Relaxed structures: Li4In2SbAs

In Li4In2SbAs, every Li atom was replaced by Na, Mg or Sc. Each began in the structure of Li4In2SbAs, and the atoms and the lattice relaxed within its symmetry.

Li4In2SbAs (P4/mmm), unstable to distortion according to a learned potential, relaxed in PBEsol (GPAW):
{"group": "P4/mmm", "cell": {"a": 4.599, "c": 7.04}, "sites": [["As", "1d", 0.5, 0.5, 0.5], ["In", "1a", 0, 0, 0], ["In", "1c", 0.5, 0.5, 0], ["Li", "4i", 0, 0.5, 0.266], ["Sb", "1b", 0, 0, 0.5]]}

Mg4In2SbAs (P4/mmm), held on the lattice of Li4In2SbAs, relaxed in PBEsol (GPAW):
{"group": "P4/mmm", "cell": {"a": 4.597, "c": 7.043}, "sites": [["As", "1d", 0.5, 0.5, 0.5], ["In", "1a", 0, 0, 0], ["In", "1c", 0.5, 0.5, 0], ["Mg", "4i", 0, 0.5, 0.2592], ["Sb", "1b", 0, 0, 0.5]]}
